Relaxed structures: HfRh3

Hydrostatic pressure was applied to HfRh3. The atoms and the lattice relaxed at each pressure.

HfRh3 (Pm-3m), relaxed in rSCAN (VASP):
{"group": "Pm-3m", "cell": {"a": 3.91}, "sites": [["Hf", "1a", 0, 0, 0], ["Rh", "3c", 0, 0.5, 0.5]]}

HfRh3 (Pm-3m), at 5 GPa, relaxed in PBEsol (VASP):
{"group": "Pm-3m", "cell": {"a": 3.864}, "sites": [["Hf", "1a", 0, 0, 0], ["Rh", "3c", 0, 0.5, 0.5]]}

HfRh3 (Pm-3m), at 5 GPa, relaxed in rSCAN (VASP):
{"group": "Pm-3m", "cell": {"a": 3.884}, "sites": [["Hf", "1a", 0, 0, 0], ["Rh", "3c", 0, 0.5, 0.5]]}

HfRh3 (Pm-3m), at 10 GPa, relaxed in PBEsol (VASP):
{"group": "Pm-3m", "cell": {"a": 3.841}, "sites": [["Hf", "1a", 0, 0, 0], ["Rh", "3c", 0, 0.5, 0.5]]}

HfRh3 (Pm-3m), at 10 GPa, relaxed in rSCAN (VASP):
{"group": "Pm-3m", "cell": {"a": 3.861}, "sites": [["Hf", "1a", 0, 0, 0], ["Rh", "3c", 0, 0.5, 0.5]]}

HfRh3 (Pm-3m), at 15 GPa, relaxed in PBEsol (VASP):
{"group": "Pm-3m", "cell": {"a": 3.82}, "sites": [["Hf", "1a", 0, 0, 0], ["Rh", "3c", 0, 0.5, 0.5]]}

HfRh3 (Pm-3m), at 15 GPa, relaxed in rSCAN (VASP):
{"group": "Pm-3m", "cell": {"a": 3.839}, "sites": [["Hf", "1a", 0, 0, 0], ["Rh", "3c", 0, 0.5, 0.5]]}

HfRh3 (Pm-3m), at 20 GPa, relaxed in PBEsol (VASP):
{"group": "Pm-3m", "cell": {"a": 3.801}, "sites": [["Hf", "1a", 0, 0, 0], ["Rh", "3c", 0, 0.5, 0.5]]}

HfRh3 (Pm-3m), at 20 GPa, relaxed in rSCAN (VASP):
{"group": "Pm-3m", "cell": {"a": 3.819}, "sites": [["Hf", "1a", 0, 0, 0], ["Rh", "3c", 0, 0.5, 0.5]]}
